Relaxed structures: NbMoS2Se2

One point defect at a time was put into NbMoS2Se2: S vacancy (next to 3 Mo); Se vacancy (next to 3 Mo); Se vacancy (next to 3 Nb). The perfect cell has 24 atoms. Its lattice was held, and the atoms relaxed.

A neutral S vacancy (next to 3 Mo) in NbMoS2Se2 (P3m1), 24-atom cell, relaxed in r2SCAN+D3(BJ) (VASP):
{"group": "P3m1", "cell": {"a": 6.629, "c": 12.533}, "sites": [["Mo", "1a", 0, 0, 0.7531], ["Mo", "3d", 0.0006, 0.5003, 0.7555], ["Nb", "1c", "2/3", "1/3", 0.2564], ["Nb", "3d", 0.1612, 0.3223, 0.2549], ["S", "1a", 0, 0, 0.381], ["S", "3d", 0.0034, 0.5017, 0.3756], ["S", "3d", 0.1653, 0.3305, 0.8722], ["Se", "1a", 0, 0, 0.1122], ["Se", "1c", "2/3", "1/3", 0.6274], ["Se", "3d", 0.1697, 0.3395, 0.6212], ["Se", "3d", 0.5, 0.0001, 0.1183]]}

A neutral Se vacancy (next to 3 Mo) in NbMoS2Se2 (P3m1), 24-atom cell, relaxed in r2SCAN+D3(BJ) (VASP):
{"group": "P3m1", "cell": {"a": 6.629, "c": 12.533}, "sites": [["Mo", "1a", 0, 0, 0.7544], ["Mo", "3d", 0.5019, 0.0037, 0.7531], ["Nb", "1c", "2/3", "1/3", 0.2591], ["Nb", "3d", 0.1611, 0.3221, 0.2567], ["S", "1a", 0, 0, 0.3834], ["S", "1c", "2/3", "1/3", 0.8691], ["S", "3d", 0.004, 0.502, 0.3778], ["S", "3d", 0.1703, 0.3406, 0.872], ["Se", "1a", 0, 0, 0.1144], ["Se", "3d", 0.1654, 0.3308, 0.6206], ["Se", "3d", 0.5001, 0.0001, 0.1207]]}

A neutral Se vacancy (next to 3 Mo) in NbMoS2Se2 (P3m1), 24-atom cell, relaxed in PBE+D3(BJ) (GPAW):
{"group": "P3m1", "cell": {"a": 6.566, "c": 12.249}, "sites": [["Mo", "1a", 0, 0, 0.7549], ["Mo", "3d", 0.5025, 0.0051, 0.7532], ["Nb", "1c", "2/3", "1/3", 0.2585], ["Nb", "3d", 0.1658, 0.3316, 0.2566], ["S", "1a", 0, 0, 0.3841], ["S", "1c", "2/3", "1/3", 0.874], ["S", "3d", 0.0017, 0.5009, 0.3833], ["S", "3d", 0.1704, 0.3409, 0.8756], ["Se", "1a", 0, 0, 0.1132], ["Se", "3d", 0.1653, 0.3307, 0.6161], ["Se", "3d", 0.5003, 0.0007, 0.1147]]}
